Computed properties of CsK3Hf4Te8 (R3m)

This crystal was modelled from KZrTe2 (R3m) by replacing Zr by Hf, then replacing 25% of the K by Cs in an ordered pattern.

The geometry is from r2SCAN (our DFT code, 500 eV cutoff) under symmetry constraints. Values from the hybrid HSE06 (our DFT code) and PBEsol (VASP) follow a separate relaxation.

Computing times, on virtual CPUs of a shared AMD EPYC server
Method | k-points | One run
r2SCAN (our DFT code) | 5×5×5 | 2.5 min on 2 CPUs
r2SCAN (VASP) | 5×5×5 | not given
PBEsol (VASP) | 5×5×5 | not given
HISS (our DFT code) | 5×5×5 | 1.7 min on 16 CPUs
HSE06 (our DFT code) | 5×5×5 | 1.7 min on 16 CPUs
One run is the wall time to compute the 16-atom cell from scratch, at fixed geometry with those k-points, plus any analysis of its bands, orbitals and charges, which differs between methods.

HSE06 tends to make a metal's bands too wide and its moments too large, so a GGA is often nearer to measurement. The density of states is a broadened average over interpolated bands, and can be 20% or more from the value at the Fermi level itself. The k-mesh alone can make changes of about 3% in the density of states, so its trend here is hardly resolved.

{"space_group": "R3m (No. 160, hexagonal axes)", "abc_angstrom": [8.294, 8.294, 25.851], "angles": [90, 90, 120], "sites": [["Cs", "3a", 0, 0, 0.9982], ["K", "9b", 0.0003, 0.5002, 0.0005], ["Hf", "9b", 0.0004, 0.5002, 0.1694], ["Hf", "3a", 0, 0, 0.165], ["Te", "9b", 0.3244, 0.1622, 0.2325], ["Te", "3a", 0, 0, 0.5689], ["Te", "3a", 0, 0, 0.7697], ["Te", "9b", 0.1704, 0.3408, 0.1028]]}

Property | r2SCAN | HSE06 | PBEsol
Formation energy (eV/atom) | −1.032 | −0.994 | −0.869
Volume per atom (Å³) | 32.08 | 31.85 | 30.65
Density of states within 0.4 eV of E_F (states/eV per atom) | 0.47 | 0.39 | 0.44

It has no band gap in r2SCAN, and the states at the Fermi level are mainly Hf d. It has none in HISS or HSE06 either.

At 0 K, the machine-learned potential PET-OMat-S finds a vibration that is very soft or unstable. Its r2SCAN energy of mixing from KHfTe2 and CsHfTe2 in the R3m structure is +10 meV/atom.